Monoclinic Mn3NiF8 from first principles

The starting structure is that of MnF2 (P4_2/mnm), with 1/4 of the Mn replaced by Ni in one ordered arrangement.

How was it computed?
Structure relaxed by PBEsol in the program Quantum ESPRESSO. Also run on that structure: PBE+U (VASP; U = 3.9 eV on Mn d, U = 4.3 eV on Fe d, U = 6.2 eV on Ni d, U = 4 eV on Cu d). Relaxed separately: the machine-learned potential SevenNet-l3i5.

Computing times, on virtual CPUs of a shared server
Method | k-points | One run
PBEsol (Quantum ESPRESSO) | 5×8×3 | 4.1 min on 8 CPUs
PBE+U (VASP) | 5×8×3 | not given
SevenNet-l3i5 | n/a | under 1 s on 1 CPU
One run is the wall time to compute the 12-atom cell from scratch, at fixed geometry with those k-points, plus any analysis of its bands, orbitals and charges, which differs between methods.

The formation energy's elemental references include antiferromagnetic fcc Mn. Bulk Mn3NiF8 was computed with one antiparallel order, which can lower its symmetry. At its relaxed geometry under PBEsol, the parallel order ends about 105 meV per magnetic atom higher, and no other order was tried.

Where are the atoms?
The crystal is monoclinic (P2/m). Its primitive cell in POSCAR format:
Mn3NiF8
1.0
-4.7907 0 -0.0082
0 -3.2081 0
0.0164 0 9.5904
F Mn Ni
8 3 1
Direct
0.3026 0 0.3444
0.1895 0.5 0.0937
0.7033 0 0.1453
0.7978 0.5 0.3989
0.2967 0 0.8547
0.2022 0.5 0.6011
0.6974 0 0.6556
0.8105 0.5 0.9063
0.4994 0.5 0.2414
0.5006 0.5 0.7586
0 0 0.5
0 0 0

What does the calculation predict?
Property | Method and value
Band gap (eV) | PBEsol gives 0.67, PBE+U gives 3.26
Formation energy (eV/atom) | PBEsol gives −2.123
Spin moment per atom (μB) | PBEsol gives 0.25, PBE+U gives 0.25
Volume per atom (Å³) | PBEsol gives 12.28, SevenNet-l3i5 gives 13.20

In PBEsol the valence edge is mainly Mn d; the conduction edge is mainly Ni d. mBJ in the program VASP has no result, as it failed a test of convergence.

What is known of its stability?
At 0 K, SevenNet-l3i5 finds no imaginary vibration in a supercell of 48 atoms.